Crystal record: Sn3SSeTe (Cm)

This crystal was modelled from Ge3SSeTe (Cm; itself made from GeTe by substitution) by replacing Ge by Sn.

How was it computed?
PBE: plane-wave DFT (VASP), gave the structure
PET-OMAD-S: machine-learned potential, relaxed for itself

Computing times, on virtual CPUs of a shared server
Method | k-points | One run
PBE (VASP) | 9×9×9 | 3 min on 4 CPUs
PET-OMAD-S | n/a | 1.8 s on 1 CPU
One run is the wall time to compute the 6-atom cell from scratch, at fixed geometry with those k-points, plus any analysis of its bands, orbitals and charges, which differs between methods.

The formation energy's elemental references include the S8 molecule.

Where are the atoms?
data_Sn3SSeTe
_symmetry_space_group_name_H-M 'Cm'
_symmetry_Int_Tables_number 8
_cell_length_a 18.868
_cell_length_b 4.31
_cell_length_c 4.473
_cell_angle_alpha 90
_cell_angle_beta 101.38
_cell_angle_gamma 90
loop_
_atom_site_label
_atom_site_fract_x
_atom_site_fract_y
_atom_site_fract_z
S1 0.5092 0 0.5886
Sn1 0.9967 0 0.9657
Sn2 0.3401 0 0.3123
Sn3 0.658 0 0.693
Se1 0.8413 0 0.8706
Te1 0.1757 0 0.2168

What does the calculation predict?
Property | PBE | PET-OMAD-S
Formation energy (eV/atom) | −0.345 | −0.365
Volume per atom (Å³) | 29.72 | 27.47
Bulk modulus (GPa) | n/a | 35

It has no band gap in PBE.

What is known of its stability?
At 0 K, PET-OMAD-S finds no imaginary vibration in a supercell of 24 atoms.